Relaxed structures: BaSeS

In BaSeS, every Ba atom was replaced by Ca or Sr. Each began in the structure of BaSeS, and the atoms and the lattice relaxed within its symmetry.

BaSeS (Cmcm), relaxed in rev-vdW-DF2 (Quantum ESPRESSO):
{"group": "Cmcm", "cell": {"a": 4.365, "b": 18.94, "c": 4.354}, "sites": [["Ba", "4c", 0, 0.1391, 0.75], ["S", "4c", 0, 0.3129, 0.75], ["Se", "4c", 0, 0.4348, 0.75]]}

BaSeS (Cmcm), relaxed in vdW-DF3-opt1 (Quantum ESPRESSO):
{"group": "Cmcm", "cell": {"a": 4.343, "b": 18.753, "c": 4.324}, "sites": [["Ba", "4c", 0, 0.1395, 0.75], ["S", "4c", 0, 0.3125, 0.75], ["Se", "4c", 0, 0.4355, 0.75]]}

BaSeS (Cmcm), relaxed in LDA (SIESTA):
{"group": "Cmcm", "cell": {"a": 4.31, "b": 18.566, "c": 4.266}, "sites": [["Ba", "4c", 0, 0.1401, 0.75], ["S", "4c", 0, 0.3112, 0.75], ["Se", "4c", 0, 0.437, 0.75]]}

CaSeS (Cmcm), unstable to distortion according to a learned potential, relaxed in rev-vdW-DF2 (Quantum ESPRESSO):
{"group": "Cmcm", "cell": {"a": 3.869, "b": 19.516, "c": 3.855}, "sites": [["Ca", "4c", 0, 0.1364, 0.75], ["S", "4c", 0, 0.3144, 0.75], ["Se", "4c", 0, 0.434, 0.75]]}

CaSeS (Cmcm), unstable to distortion according to a learned potential, relaxed in r2SCAN+D3(BJ) (VASP):
{"group": "Cmcm", "cell": {"a": 3.876, "b": 19.607, "c": 3.87}, "sites": [["Ca", "4c", 0, 0.1367, 0.75], ["S", "4c", 0, 0.3148, 0.75], ["Se", "4c", 0, 0.432, 0.75]]}

CaSeS (Cmcm), unstable to distortion according to a learned potential, relaxed in vdW-DF3-opt1 (Quantum ESPRESSO):
{"group": "Cmcm", "cell": {"a": 3.851, "b": 19.27, "c": 3.83}, "sites": [["Ca", "4c", 0, 0.1377, 0.75], ["S", "4c", 0, 0.3137, 0.75], ["Se", "4c", 0, 0.435, 0.75]]}

CaSeS (Cmcm), unstable to distortion according to a learned potential, relaxed in LDA (SIESTA):
{"group": "Cmcm", "cell": {"a": 3.817, "b": 18.976, "c": 3.765}, "sites": [["Ca", "4c", 0, 0.1397, 0.75], ["S", "4c", 0, 0.3114, 0.75], ["Se", "4c", 0, 0.4369, 0.75]]}

SrSeS (Cmcm), relaxed in rev-vdW-DF2 (Quantum ESPRESSO):
{"group": "Cmcm", "cell": {"a": 4.103, "b": 19.185, "c": 4.087}, "sites": [["S", "4c", 0, 0.3129, 0.75], ["Se", "4c", 0, 0.4344, 0.75], ["Sr", "4c", 0, 0.1389, 0.75]]}

SrSeS (Cmcm), relaxed in r2SCAN+D3(BJ) (VASP):
{"group": "Cmcm", "cell": {"a": 4.113, "b": 19.287, "c": 4.102}, "sites": [["S", "4c", 0, 0.3132, 0.75], ["Se", "4c", 0, 0.432, 0.75], ["Sr", "4c", 0, 0.1395, 0.75]]}

SrSeS (Cmcm), relaxed in vdW-DF3-opt1 (Quantum ESPRESSO):
{"group": "Cmcm", "cell": {"a": 4.085, "b": 18.972, "c": 4.062}, "sites": [["S", "4c", 0, 0.3124, 0.75], ["Se", "4c", 0, 0.4352, 0.75], ["Sr", "4c", 0, 0.1399, 0.75]]}

SrSeS (Cmcm), relaxed in LDA (SIESTA):
{"group": "Cmcm", "cell": {"a": 4.054, "b": 18.77, "c": 4.011}, "sites": [["S", "4c", 0, 0.3109, 0.75], ["Se", "4c", 0, 0.437, 0.75], ["Sr", "4c", 0, 0.1405, 0.75]]}

SrSeS (Cmcm), held on the lattice of BaSeS, relaxed in HSE06+D3 (VASP):
{"group": "Cmcm", "cell": {"a": 4.351, "b": 19.333, "c": 4.343}, "sites": [["S", "4c", 0, 0.3114, 0.25], ["Se", "4c", 0, 0.4286, 0.25], ["Sr", "4c", 0, 0.1431, 0.25]]}

SrSeS (Cmcm), held on the lattice of BaSeS, relaxed in rev-vdW-DF2 (Quantum ESPRESSO):
{"group": "Cmcm", "cell": {"a": 4.365, "b": 18.94, "c": 4.354}, "sites": [["S", "4c", 0, 0.3108, 0.25], ["Se", "4c", 0, 0.4331, 0.25], ["Sr", "4c", 0, 0.143, 0.25]]}

SrSeS (Cmcm), held on the lattice of BaSeS, relaxed in r2SCAN+D3(BJ) (VASP):
{"group": "Cmcm", "cell": {"a": 4.364, "b": 19.037, "c": 4.36}, "sites": [["S", "4c", 0, 0.3107, 0.75], ["Se", "4c", 0, 0.4306, 0.75], ["Sr", "4c", 0, 0.1433, 0.75]]}

SrSeS (Cmcm), held on the lattice of BaSeS, relaxed in vdW-DF3-opt1 (Quantum ESPRESSO):
{"group": "Cmcm", "cell": {"a": 4.343, "b": 18.755, "c": 4.325}, "sites": [["S", "4c", 0, 0.3107, 0.75], ["Se", "4c", 0, 0.4342, 0.75], ["Sr", "4c", 0, 0.1437, 0.75]]}

SrSeS (Cmcm), held on the lattice of BaSeS, relaxed in LDA (SIESTA):
{"group": "Cmcm", "cell": {"a": 4.309, "b": 18.567, "c": 4.267}, "sites": [["S", "4c", 0, 0.3099, 0.75], ["Se", "4c", 0, 0.4364, 0.75], ["Sr", "4c", 0, 0.1438, 0.75]]}
